Computed properties of Sr2BiSbO6 (C2/m)

This crystal was modelled from BaBiO3 (C2/m) by replacing 50% of the Bi by Sb in an ordered pattern, then replacing Ba by Sr.

Method
Structure relaxed by PBEsol in the program VASP. Also run on that structure: the hybrid HSE06@PBE (GPAW). Relaxed separately: the machine-learned potential SevenNet-l3i5.

Computing times, on virtual CPUs of a shared Intel Xeon server
Method | k-points | One run
PBEsol (VASP) | 5×5×5 | not given
LAK (VASP) | 5×5×5 | not given
HSE06@PBE (GPAW) | 3×3×3 | 3.9 min on 4 CPUs
SevenNet-l3i5 | n/a | under 1 s on 1 CPU
One run is the wall time to compute the 10-atom cell from scratch, at fixed geometry with those k-points, plus any analysis of its bands, orbitals and charges, which differs between methods.

A machine-learned potential finds that this structure, once disturbed, distorts and gains at least 14 meV per atom. Spin-orbit coupling is left out of the properties listed below, though the crystal holds Bi and Sb.

Structure
data_Sr2BiSbO6
_symmetry_space_group_name_H-M 'C2/m'
_symmetry_Int_Tables_number 12
_cell_length_a 10.132
_cell_length_b 5.907
_cell_length_c 5.968
_cell_angle_alpha 90
_cell_angle_beta 124.45
_cell_angle_gamma 90
loop_
_atom_site_label
_atom_site_fract_x
_atom_site_fract_y
_atom_site_fract_z
O1 0.44 0.263 0.1677
O2 0.2276 0 0.3312
Sr1 0.7462 0 0.2283
Sb1 0 0 0
Bi1 0 0.5 0.5

Properties
Property | PBEsol | HSE06@PBE | SevenNet-l3i5
Band gap (eV) | 2.00 | 3.02 | n/a
Formation energy (eV/atom) | −2.155 | n/a | −2.051
Volume per atom (Å³) | 14.73 | n/a | 15.29
Mean static permittivity | 28.9 | n/a | n/a
Bulk modulus (GPa) | 132 | n/a | 123

In PBEsol the gap is indirect; the valence edge is mainly O p; the conduction edge is mainly O p, Sb s and Bi p.

Stability
At 0 K, PBEsol finds no imaginary vibration at the zone centre, though SevenNet-l3i5 finds it unstable, with imaginary vibration in a supercell of 80 atoms (down to 77i cm⁻¹).